PdTl2Si2 (P-3m1)

This crystal was built from PdAl2Ge2 (P-3m1; itself made from MgAl2C2 by substitution) by replacing Ge by Si, then replacing Al by Tl.

VASP relaxed the cell in LDA, with PBE PAW potentials (Si, Pd, Tl_d), a 450 eV cutoff, Gaussian smearing of 0.1 eV. A copy was also relaxed with the machine-learned potential PET-OMAD-S.

Computing times, on virtual CPUs of a shared server
Method | k-points | One run
LDA (VASP) | 12×12×5 | 68 s on 1 CPU
r2SCAN (VASP) | 12×12×5 | 2.4 min on 2 CPUs
PET-OMAD-S | n/a | under 1 s on 1 CPU
One run is the wall time to compute the 5-atom cell from scratch, at fixed geometry with those k-points, plus any analysis of its bands, orbitals and charges, which differs between methods.

A machine-learned potential finds that this structure, once disturbed, distorts and gains at least 67 meV per atom. The density of states is a broadened average over interpolated bands, and can be 20% or more from the value at the Fermi level itself.

The crystal is trigonal (P-3m1). Its primitive cell in JSON:
{"lattice_angstrom": [[3.7267, 0.0, 0.0], [-1.8633, 3.2274, 0.0], [0.0, 0.0, 8.7259]], "species": ["Tl", "Tl", "Si", "Si", "Pd"], "fractional": [[0.6667, 0.3333, 0.1932], [0.3333, 0.6667, 0.8068], [0.3333, 0.6667, 0.4471], [0.6667, 0.3333, 0.5529], [0.0, 0.0, 0.0]]}

At 0 K, PET-OMAD-S finds a vibration that is very soft or unstable. In LDA it is unstable against its elements.

Formation energy (eV/atom): LDA gives 0.151, PET-OMAD-S gives 0.148
Volume per atom (Å³): LDA gives 20.99, PET-OMAD-S gives 21.36
Bulk modulus (GPa): PET-OMAD-S gives 56
Density of states at E_F (states/eV per atom): LDA gives 0.35

It has no band gap in LDA.